Relaxed structures: RbNaO

One point defect at a time was put into RbNaO: Na vacancy; Rb vacancy. The perfect cell has 24 atoms. Its lattice was held, and the atoms relaxed.

RbNaO (P4/nmm), relaxed in r2SCAN (VASP):
{"group": "P4/nmm", "origin": 2, "cell": {"a": 4.055, "c": 6.493}, "sites": [["Na", "2a", 0.25, 0.75, 0], ["O", "2c", 0.25, 0.25, 0.8072], ["Rb", "2c", 0.25, 0.25, 0.3564]]}

RbNaO (P4/nmm), relaxed in PBEsol (GPAW):
{"group": "P4/nmm", "origin": 2, "cell": {"a": 4.05, "c": 6.494}, "sites": [["Na", "2a", 0.25, 0.75, 0], ["O", "2c", 0.25, 0.25, 0.8021], ["Rb", "2c", 0.25, 0.25, 0.36]]}

A neutral Na vacancy in RbNaO (P4/nmm), 24-atom cell, spin-polarized, relaxed in r2SCAN (VASP):
{"group": "I-4m2", "cell": {"a": 8.11, "c": 12.987}, "sites": [["Na", "2b", 0, 0, 0.5], ["Na", "4f", 0, 0.5, 0.5057], ["Na", "8g", 0.2414, 0.2414, 0], ["O", "8i", 0, 0.2509, 0.5958], ["O", "8i", 0, 0.2695, 0.1029], ["Rb", "8i", 0, 0.234, 0.8253], ["Rb", "8i", 0, 0.2521, 0.3261]]}

A neutral Na vacancy in RbNaO (P4/nmm), 24-atom cell, spin-polarized, relaxed in PBEsol (GPAW):
{"group": "I-4m2", "cell": {"a": 8.1, "c": 12.989}, "sites": [["Na", "2a", 0, 0, 0], ["Na", "4f", 0, 0.5, 0.0054], ["Na", "8g", 0.2375, 0.2375, 0.5], ["O", "8i", 0, 0.2519, 0.0975], ["O", "8i", 0, 0.2688, 0.607], ["Rb", "8i", 0, 0.232, 0.321], ["Rb", "8i", 0, 0.2556, 0.826]]}

A neutral Rb vacancy in RbNaO (P4/nmm), 24-atom cell, spin-polarized, relaxed in r2SCAN (VASP):
{"group": "I4mm", "cell": {"a": 8.11, "c": 12.987}, "sites": [["Na", "8d", 0, 0.24, 0.0053], ["Na", "8d", 0, 0.252, 0.5008], ["O", "2a", 0, 0, 0.4122], ["O", "2a", 0, 0, 0.9024], ["O", "4b", 0, 0.5, 0.4045], ["O", "8c", 0.2434, 0.2434, 0.5943], ["Rb", "2a", 0, 0, 0.6844], ["Rb", "4b", 0, 0.5, 0.1766], ["Rb", "8c", 0.2326, 0.2326, 0.3143]]}

A neutral Rb vacancy in RbNaO (P4/nmm), 24-atom cell, spin-polarized, relaxed in PBEsol (GPAW):
{"group": "I4mm", "cell": {"a": 8.1, "c": 12.989}, "sites": [["Na", "8d", 0, 0.2404, 0.0055], ["Na", "8d", 0, 0.2512, 0.5009], ["O", "2a", 0, 0, 0.4084], ["O", "2a", 0, 0, 0.9017], ["O", "4b", 0, 0.5, 0.4019], ["O", "8c", 0.2428, 0.2428, 0.597], ["Rb", "2a", 0, 0, 0.6867], ["Rb", "4b", 0, 0.5, 0.1786], ["Rb", "8c", 0.2306, 0.2306, 0.3122]]}
